Relaxed structures: HfTiN2O

In HfTiN2O, every Ti atom was replaced by Ge or Zr. Each began in the structure of HfTiN2O, and the atoms and the lattice relaxed within its symmetry.

HfTiN2O (I4mm), relaxed in HSE06 (VASP):
{"group": "I4mm", "cell": {"a": 3.862, "c": 10.387}, "sites": [["Hf", "2a", 0, 0, 0.9928], ["N", "4b", 0, 0.5, 0.0697], ["O", "2a", 0, 0, 0.804], ["Ti", "2a", 0, 0, 0.6331]]}

HfTiN2O (I4mm), relaxed in PBEsol (Quantum ESPRESSO):
{"group": "I4mm", "cell": {"a": 3.873, "c": 10.386}, "sites": [["Hf", "2a", 0, 0, 0.9931], ["N", "4b", 0, 0.5, 0.0701], ["O", "2a", 0, 0, 0.8037], ["Ti", "2a", 0, 0, 0.6322]]}

HfTiN2O (I4mm), relaxed in MS-B86bl (VASP):
{"group": "I4mm", "cell": {"a": 3.893, "c": 10.439}, "sites": [["Hf", "2a", 0, 0, 0.9931], ["N", "4b", 0, 0.5, 0.0693], ["O", "2a", 0, 0, 0.8049], ["Ti", "2a", 0, 0, 0.6325]]}

HfTiN2O (I4mm), relaxed in B3PW91 (VASP):
{"group": "I4mm", "cell": {"a": 3.871, "c": 10.396}, "sites": [["Hf", "2a", 0, 0, 0.9929], ["N", "4b", 0, 0.5, 0.0696], ["O", "2a", 0, 0, 0.8041], ["Ti", "2a", 0, 0, 0.6329]]}

HfGeN2O (I4mm), unstable to distortion according to a learned potential, relaxed in HSE06 (VASP):
{"group": "I4mm", "cell": {"a": 3.806, "c": 10.39}, "sites": [["Ge", "2a", 0, 0, 0.6493], ["Hf", "2a", 0, 0, 0.0024], ["N", "4b", 0, 0.5, 0.0874], ["O", "2a", 0, 0, 0.8166]]}

HfGeN2O (I4mm), unstable to distortion according to a learned potential, relaxed in PBEsol (Quantum ESPRESSO):
{"group": "I4mm", "cell": {"a": 3.819, "c": 10.462}, "sites": [["Ge", "2a", 0, 0, 0.6494], ["Hf", "2a", 0, 0, 0.0021], ["N", "4b", 0, 0.5, 0.0874], ["O", "2a", 0, 0, 0.8168]]}

HfGeN2O (I4mm), unstable to distortion according to a learned potential, relaxed in MS-B86bl (VASP):
{"group": "I4mm", "cell": {"a": 3.836, "c": 10.454}, "sites": [["Ge", "2a", 0, 0, 0.6497], ["Hf", "2a", 0, 0, 0.0024], ["N", "4b", 0, 0.5, 0.0869], ["O", "2a", 0, 0, 0.8171]]}

HfGeN2O (I4mm), unstable to distortion according to a learned potential, relaxed in B3PW91 (VASP):
{"group": "I4mm", "cell": {"a": 3.817, "c": 10.422}, "sites": [["Ge", "2a", 0, 0, 0.6347], ["Hf", "2a", 0, 0, 0.9876], ["N", "4b", 0, 0.5, 0.0724], ["O", "2a", 0, 0, 0.8021]]}

HfZrN2O (I4mm), relaxed in HSE06 (VASP):
{"group": "I4mm", "cell": {"a": 3.984, "c": 10.93}, "sites": [["Hf", "2a", 0, 0, 0.9925], ["N", "4b", 0, 0.5, 0.0625], ["O", "2a", 0, 0, 0.8155], ["Zr", "2a", 0, 0, 0.6363]]}

HfZrN2O (I4mm), relaxed in PBEsol (Quantum ESPRESSO):
{"group": "I4mm", "cell": {"a": 3.985, "c": 10.942}, "sites": [["Hf", "2a", 0, 0, 0.0074], ["N", "4b", 0, 0.5, 0.0776], ["O", "2a", 0, 0, 0.8296], ["Zr", "2a", 0, 0, 0.6509]]}

HfZrN2O (I4mm), relaxed in MS-B86bl (VASP):
{"group": "I4mm", "cell": {"a": 4.005, "c": 10.971}, "sites": [["Hf", "2a", 0, 0, 0.0075], ["N", "4b", 0, 0.5, 0.077], ["O", "2a", 0, 0, 0.8304], ["Zr", "2a", 0, 0, 0.6511]]}

HfZrN2O (I4mm), relaxed in B3PW91 (VASP):
{"group": "I4mm", "cell": {"a": 3.993, "c": 10.942}, "sites": [["Hf", "2a", 0, 0, 0.9926], ["N", "4b", 0, 0.5, 0.0624], ["O", "2a", 0, 0, 0.8155], ["Zr", "2a", 0, 0, 0.6363]]}

HfZrN2O (I4mm), held on the lattice of HfTiN2O, relaxed in HSE06 (VASP):
{"group": "I4mm", "cell": {"a": 3.862, "c": 10.388}, "sites": [["Hf", "2a", 0, 0, 0.9945], ["N", "4b", 0, 0.5, 0.0624], ["O", "2a", 0, 0, 0.8153], ["Zr", "2a", 0, 0, 0.6346]]}

HfZrN2O (I4mm), held on the lattice of HfTiN2O, relaxed in PBEsol (Quantum ESPRESSO):
{"group": "I4mm", "cell": {"a": 3.872, "c": 10.387}, "sites": [["Hf", "2a", 0, 0, 0.9949], ["N", "4b", 0, 0.5, 0.0628], ["O", "2a", 0, 0, 0.8147], ["Zr", "2a", 0, 0, 0.634]]}

HfZrN2O (I4mm), held on the lattice of HfTiN2O, relaxed in r2SCAN (VASP):
{"group": "I4mm", "cell": {"a": 3.88, "c": 10.396}, "sites": [["Hf", "2a", 0, 0, 0.995], ["N", "4b", 0, 0.5, 0.0621], ["O", "2a", 0, 0, 0.8156], ["Zr", "2a", 0, 0, 0.6344]]}

HfZrN2O (I4mm), held on the lattice of HfTiN2O, relaxed in MS-B86bl (VASP):
{"group": "I4mm", "cell": {"a": 3.893, "c": 10.438}, "sites": [["Hf", "2a", 0, 0, 0.9949], ["N", "4b", 0, 0.5, 0.0622], ["O", "2a", 0, 0, 0.8155], ["Zr", "2a", 0, 0, 0.6344]]}

HfZrN2O (I4mm), held on the lattice of HfTiN2O, relaxed in B3PW91 (VASP):
{"group": "I4mm", "cell": {"a": 3.871, "c": 10.4}, "sites": [["Hf", "2a", 0, 0, 0.9946], ["N", "4b", 0, 0.5, 0.0624], ["O", "2a", 0, 0, 0.8153], ["Zr", "2a", 0, 0, 0.6345]]}
